InGa2Al2Sb5 (R3m)

The starting structure is that of InGa4Sb5 (R3m), with half of the Ga replaced by Al in one ordered arrangement.

Method
PBE: plane-wave DFT, gave the structure
HSEsol: hybrid DFT, at the PBE geometry
MACE-MPA-0: machine-learned potential, relaxed for itself
r2SCAN: meta-GGA DFT, at the PBE geometry

Computing times, on virtual CPUs of a shared Intel Xeon (Granite Rapids) server
Method | k-points | One run
PBE | 6×6×6 | 2.6 min on 2 CPUs
r2SCAN | 6×6×6 | 5 min on 1 CPU
HSEsol | 3×3×3 | 3.3 min on 4 CPUs
MACE-MPA-0 | n/a | under 1 s on 1 CPU
One run is the wall time to compute the 10-atom cell from scratch, at fixed geometry with those k-points, plus any analysis of its bands, orbitals and charges, which differs between methods.

Properties
Property | Method and value
Band gap (eV) | PBE gives 0.00, HSEsol gives 0.59, r2SCAN gives 0.30
Formation energy (eV/atom) | PBE gives −0.142, MACE-MPA-0 gives −0.145
Volume per atom (Å³) | PBE gives 31.31, MACE-MPA-0 gives 31.02
Bulk modulus (GPa) | MACE-MPA-0 gives 48
Harmonic-mean electron mass (m_e) | r2SCAN gives 0.030
Harmonic-mean hole mass (m_e) | r2SCAN gives 0.08

It has no band gap in PBE.

Stability
At 0 K, MACE-MPA-0 finds no imaginary vibration in a supercell of 40 atoms.

Structure
The crystal is trigonal (R3m). Its primitive cell in fractional coordinates:
a, b, c = 4.459, 4.459, 18.371 Å; α, β, γ = 83.03°, 96.97°, 120°
Al 0.9981 0.0019 0.9942
Al 0.8022 0.1978 0.4065
Ga 0.5993 0.4007 0.7979
Ga 0.2008 0.7992 0.6024
In 0.3996 0.6004 0.1987
Sb 0.9486 0.0514 0.8459
Sb 0.55 0.45 0.6501
Sb 0.1513 0.8487 0.454
Sb 0.753 0.247 0.2589
Sb 0.3472 0.6528 0.0415

Al has 4 Sb at 2.69 to 2.71 Å; In has 4 Sb at 2.80 to 2.86 Å; Ga has 4 Sb at 2.69 to 2.72 Å.